Monoclinic Ag2CdGeS3Te from first principles

This crystal was built from Ag2CdSnS3Te (Cm) by replacing Sn by Ge.

How was it computed?
We optimised the atoms and lattice with plane-wave r2SCAN in our DFT code, keeping the symmetry. For comparison we relaxed it with the hybrid HSE06 (our DFT code) and PBEsol (our DFT code).

Computing times, on virtual CPUs of a shared AMD EPYC server
Method | k-points | One run
r2SCAN (our DFT code) | 7×7×6 | 4.3 min on 1 CPU
r2SCAN (VASP) | 7×7×6 | not given
PBEsol (our DFT code) | 7×7×6 | 2.9 min on 1 CPU
r2SCAN (our DFT code, second run) | 7×7×6 | 2.9 min on 1 CPU
HSE06 (our DFT code) | 7×7×6 | 2.2 min on 8 CPUs
HSE03 (our DFT code) | 7×7×6 | 2.3 min on 8 CPUs
One run is the wall time to compute the 8-atom cell from scratch, at fixed geometry with those k-points, plus any analysis of its bands, orbitals and charges, which differs between methods.

Spin-orbit coupling is left out of the properties listed below, though the crystal holds Te. The formation energy's elemental references include the S8 molecule.

What does the calculation predict?
Property | r2SCAN | HSE06 | PBEsol
Band gap (eV) | 0.53 | 1.13 | 0.08
Formation energy (eV/atom) | −0.375 | −0.381 | −0.273
Volume per atom (Å³) | 24.91 | 25.24 | 24.10
Harmonic-mean electron mass (m_e) | 0.129 | 0.152 | n/a
Harmonic-mean hole mass (m_e) | 0.75 | 0.75 | n/a

In r2SCAN the gap is indirect; the valence edge is mainly Te p and S p.

What is known of its stability?
At 0 K, the machine-learned potential SevenNet-l3i5 finds no imaginary vibration in a supercell of 64 atoms.

Where are the atoms?
The crystal is monoclinic (Cm). Its primitive cell in POSCAR format:
Ag2CdGeS3Te
1.0
4.1549 -4.0115 0.0256
4.1549 4.0115 0.0256
-4.0649 0 5.9531
S Ag Cd Ge Te
3 2 1 1 1
Direct
0.1453 0.1453 0.3183
0.3527 0.9055 0.762
0.9055 0.3527 0.762
0.7801 0.1976 0.9992
0.1976 0.7801 0.9992
0.5175 0.5175 0.5349
0.0302 0.0302 0.5337
0.6573 0.6573 0.2583

Cd has 3 S at 2.57 to 2.60 and 1 Te at 2.81 Å; Ag has 3 S at 2.54 to 2.55 and 1 Te at 2.83 Å; Ge has 3 S at 2.23 to 2.26 and 1 Te at 2.58 Å.